Monoclinic Ca2ZnCl6 from first principles

This crystal was built from Mg2ZnCl6 (C2/m; itself made from MgCl2 by substitution) by replacing Mg by Ca.

Method
The geometry is from PBE+D3(BJ) (VASP, 500 eV cutoff) under symmetry constraints.

Computing times, on virtual CPUs of a shared server
Method | k-points | One run
PBE+D3(BJ) (VASP) | 7×7×6 | 1.7 min on 12 CPUs
One run is the wall time to compute the 9-atom cell from scratch, at fixed geometry with those k-points, plus any analysis of its bands, orbitals and charges, which differs between methods.

Structure
Monoclinic, C2/m (No. 12), with a = 6.755 Å, b = 11.739 Å, c = 6.152 Å, β = 111.4°
Ca 4g (0, 0.3329, 0)
Cl 4i (0.225, 0, 0.762), 8j (0.235, 0.1540, 0.247)
Zn 2a (0, 0, 0)

Ca has 6 Cl at 2.73 to 2.74 Å; Zn has 6 Cl at 2.47 to 2.52 Å.

Properties
Property | PBE+D3(BJ)
Band gap (eV) | 4.39
Formation energy (eV/atom) | −2.060
Volume per atom (Å³) | 25.24

In PBE+D3(BJ) the gap is direct; the valence edge is mainly Cl p; the conduction edge is mainly Zn s and Cl p.